Orthorhombic Ti5NiBSi2 from first principles

Ti5NiBSi2 was built from Ti6BSi2 (P-62m) by replacing 16.7% of the Ti by Ni in an ordered pattern.

We optimised the atoms and lattice with plane-wave PBEsol in VASP, keeping the symmetry. For comparison we relaxed it with the machine-learned potential MACE-MPA-0.

Computing times, on virtual CPUs of a shared server
Method | k-points | One run
PBEsol (VASP) | 5×5×9 | 2.5 min on 1 CPU
MACE-MPA-0 | n/a | under 1 s on 1 CPU
One run is the wall time to compute the 9-atom cell from scratch, at fixed geometry with those k-points, plus any analysis of its bands, orbitals and charges, which differs between methods.

The density of states is a broadened average over interpolated bands, and can be 20% or more from the value at the Fermi level itself. The properties listed below are for a state with no moment on Ni.

Property | PBEsol | MACE-MPA-0
Formation energy (eV/atom) | −0.683 | −0.681
Volume per atom (Å³) | 13.48 | 13.85
Bulk modulus (GPa) | n/a | 150
Density of states within 0.4 eV of E_F (states/eV per atom) | 0.92 | n/a

It has no band gap in PBEsol, and the states at the Fermi level are mainly Ti d.

At 0 K, MACE-MPA-0 finds no imaginary vibration in a supercell of 18 atoms.

The crystal is orthorhombic (Amm2). Its primitive cell in extended XYZ format, in Å:
9
Lattice="6.4767 0 0 -3.2383 5.6334 0 0 0 3.3245" pbc="T T T"
B 0.207 0 0
Si -0.039 3.792 1.662
Si 3.199 1.841 1.662
Ni 1.51 0 1.662
Ti 2.48 4.298 1.662
Ti -0.758 1.336 1.662
Ti 3.784 0 0
Ti 1.284 2.221 0
Ti -1.954 3.412 0